Relaxed structures: Sr2In2O5

Biaxial strain was applied to Sr2In2O5 in the (100) plane. Positive strain is tensile. The atoms and the rest of the lattice relaxed, so that the only stress is the imposed one.

Sr2In2O5 (Ima2), -2.4% biaxial strain in the (100) plane, relaxed in r2SCAN:
{"group": "Ima2", "cell": {"a": 16.271, "b": 5.921, "c": 5.697}, "sites": [["In", "4a", 0, 0, 0.5107], ["In", "4b", 0.25, 0.0576, 0.4689], ["O", "4b", 0.25, 0.1111, 0.1019], ["O", "8c", 0.0155, 0.2453, 0.2567], ["O", "8c", 0.138, 0.5721, 0.0454], ["Sr", "8c", 0.1073, 0.5202, 0.5005]]}

Sr2In2O5 (Ima2), -2.4% biaxial strain in the (100) plane, relaxed in PBEsol:
{"group": "Ima2", "cell": {"a": 16.12, "b": 5.917, "c": 5.689}, "sites": [["In", "4a", 0, 0, 0.4908], ["In", "4b", 0.25, 0.5574, 0.0305], ["O", "4b", 0.25, 0.6106, 0.3979], ["O", "8c", 0.0174, 0.7439, 0.2461], ["O", "8c", 0.1382, 0.0775, 0.4482], ["Sr", "8c", 0.1076, 0.0205, 0.0025]]}

Sr2In2O5 (Ima2), -1.2% biaxial strain in the (100) plane, relaxed in r2SCAN:
{"group": "Ima2", "cell": {"a": 16.062, "b": 5.994, "c": 5.767}, "sites": [["In", "4a", 0, 0, 0.5096], ["In", "4b", 0.25, 0.0605, 0.468], ["O", "4b", 0.25, 0.1146, 0.1058], ["O", "8c", 0.0158, 0.2447, 0.2555], ["O", "8c", 0.1382, 0.5753, 0.0486], ["Sr", "8c", 0.1071, 0.5226, 0.4977]]}

Sr2In2O5 (Ima2), -1.2% biaxial strain in the (100) plane, relaxed in PBEsol:
{"group": "Ima2", "cell": {"a": 15.909, "b": 5.99, "c": 5.759}, "sites": [["In", "4a", 0, 0, 0.508], ["In", "4b", 0.25, 0.0605, 0.4685], ["O", "4b", 0.25, 0.1137, 0.1057], ["O", "8c", 0.0175, 0.2433, 0.2528], ["O", "8c", 0.1384, 0.5802, 0.0548], ["Sr", "8c", 0.1073, 0.523, 0.4948]]}

Sr2In2O5 (Ima2), +1.2% biaxial strain in the (100) plane, relaxed in r2SCAN:
{"group": "Ima2", "cell": {"a": 15.667, "b": 6.14, "c": 5.907}, "sites": [["In", "4a", 0, 0, 0.5076], ["In", "4b", 0.25, 0.0665, 0.4661], ["O", "4b", 0.25, 0.1204, 0.1122], ["O", "8c", 0.0165, 0.2437, 0.2543], ["O", "8c", 0.1388, 0.5802, 0.0536], ["Sr", "8c", 0.107, 0.5277, 0.4927]]}

Sr2In2O5 (Ima2), +1.2% biaxial strain in the (100) plane, relaxed in PBEsol:
{"group": "Ima2", "cell": {"a": 15.52, "b": 6.136, "c": 5.899}, "sites": [["In", "4a", 0, 0, 0.5063], ["In", "4b", 0.25, 0.0669, 0.4665], ["O", "4b", 0.25, 0.1189, 0.1116], ["O", "8c", 0.0179, 0.2424, 0.2519], ["O", "8c", 0.1391, 0.5843, 0.0592], ["Sr", "8c", 0.1071, 0.5282, 0.4902]]}

Sr2In2O5 (Ima2), +2.4% biaxial strain in the (100) plane, relaxed in r2SCAN:
{"group": "Ima2", "cell": {"a": 15.484, "b": 6.213, "c": 5.977}, "sites": [["In", "4a", 0, 0, 0.4931], ["In", "4b", 0.25, 0.5699, 0.035], ["O", "4b", 0.25, 0.6226, 0.3853], ["O", "8c", 0.0167, 0.7434, 0.2456], ["O", "8c", 0.1392, 0.0816, 0.4448], ["Sr", "8c", 0.1069, 0.0305, 0.0093]]}

Sr2In2O5 (Ima2), +2.4% biaxial strain in the (100) plane, relaxed in PBEsol:
{"group": "Ima2", "cell": {"a": 15.342, "b": 6.208, "c": 5.969}, "sites": [["In", "4a", 0, 0, 0.5055], ["In", "4b", 0.25, 0.0703, 0.4654], ["O", "4b", 0.25, 0.1207, 0.1138], ["O", "8c", 0.0179, 0.2421, 0.2522], ["O", "8c", 0.1395, 0.5853, 0.0607], ["Sr", "8c", 0.1071, 0.5311, 0.4883]]}

Sr2In2O5 (Ima2), +2.4% biaxial strain in the (100) plane, other dimensions held, relaxed in r2SCAN:
{"group": "Ima2", "cell": {"a": 15.859, "b": 6.213, "c": 5.977}, "sites": [["In", "4a", 0, 0, 0.4921], ["In", "4b", 0.25, 0.5688, 0.0338], ["O", "4b", 0.25, 0.6213, 0.386], ["O", "8c", 0.0145, 0.7448, 0.2441], ["O", "8c", 0.139, 0.0768, 0.4492], ["Sr", "8c", 0.1068, 0.0303, 0.0073]]}

Sr2In2O5 (Ima2), +2.4% biaxial strain in the (100) plane, other dimensions held, relaxed in PBEsol:
{"group": "Ima2", "cell": {"a": 15.709, "b": 6.208, "c": 5.969}, "sites": [["In", "4a", 0, 0, 0.5065], ["In", "4b", 0.25, 0.0693, 0.4668], ["O", "4b", 0.25, 0.1195, 0.1134], ["O", "8c", 0.0156, 0.2435, 0.2536], ["O", "8c", 0.1393, 0.5807, 0.0567], ["Sr", "8c", 0.1069, 0.5312, 0.4899]]}
